Relaxed structures: SnSiGe2

In SnSiGe2, every Sn atom was replaced by Zr or Pb. Each began in the structure of SnSiGe2, and the atoms and the lattice relaxed within its symmetry.

SnSiGe2 (Cm), relaxed in PBE (GPAW):
{"group": "Cm", "cell": {"a": 15.513, "b": 4.162, "c": 9.967, "beta": 105.82}, "sites": [["Ge", "2a", 0.081, 0, 0.603], ["Ge", "2a", 0.0962, 0.5, 0.7531], ["Ge", "2a", 0.2002, 0, 0.4753], ["Ge", "2a", 0.2587, 0, 0.0701], ["Ge", "2a", 0.293, 0.5, 0.5297], ["Ge", "2a", 0.4739, 0, 0.8744], ["Si", "2a", 0.027, 0.5, 0.1257], ["Si", "2a", 0.2413, 0.5, 0.9291], ["Si", "2a", 0.4084, 0, 0.2366], ["Sn", "2a", 0.1284, 0, 0.2016], ["Sn", "2a", 0.3683, 0.5, 0.8012], ["Sn", "2a", 0.4235, 0.5, 0.4004]]}

PbSiGe2 (Cm), relaxed in PBE (GPAW):
{"group": "Cm", "cell": {"a": 15.852, "b": 4.185, "c": 10.184, "beta": 105.45}, "sites": [["Ge", "2a", 0.0831, 0, 0.6095], ["Ge", "2a", 0.099, 0.5, 0.7572], ["Ge", "2a", 0.1993, 0, 0.4813], ["Ge", "2a", 0.2596, 0, 0.0684], ["Ge", "2a", 0.2901, 0.5, 0.5274], ["Ge", "2a", 0.4785, 0, 0.8756], ["Pb", "2a", 0.1292, 0, 0.2046], ["Pb", "2a", 0.3671, 0.5, 0.7998], ["Pb", "2a", 0.4245, 0.5, 0.3996], ["Si", "2a", 0.0227, 0.5, 0.1196], ["Si", "2a", 0.2401, 0.5, 0.9309], ["Si", "2a", 0.4067, 0, 0.2262]]}

PbSiGe2 (Cm), held on the lattice of SnSiGe2, relaxed in PBE (GPAW):
{"group": "Cm", "cell": {"a": 15.51, "b": 4.164, "c": 9.966, "beta": 105.85}, "sites": [["Ge", "2a", 0.0826, 0, 0.6091], ["Ge", "2a", 0.0982, 0.5, 0.7552], ["Ge", "2a", 0.1995, 0, 0.4814], ["Ge", "2a", 0.2592, 0, 0.0681], ["Ge", "2a", 0.2898, 0.5, 0.5267], ["Ge", "2a", 0.4776, 0, 0.8739], ["Pb", "2a", 0.1291, 0, 0.2039], ["Pb", "2a", 0.3676, 0.5, 0.8008], ["Pb", "2a", 0.424, 0.5, 0.3994], ["Si", "2a", 0.0245, 0.5, 0.1208], ["Si", "2a", 0.2402, 0.5, 0.9319], ["Si", "2a", 0.4076, 0, 0.2288]]}
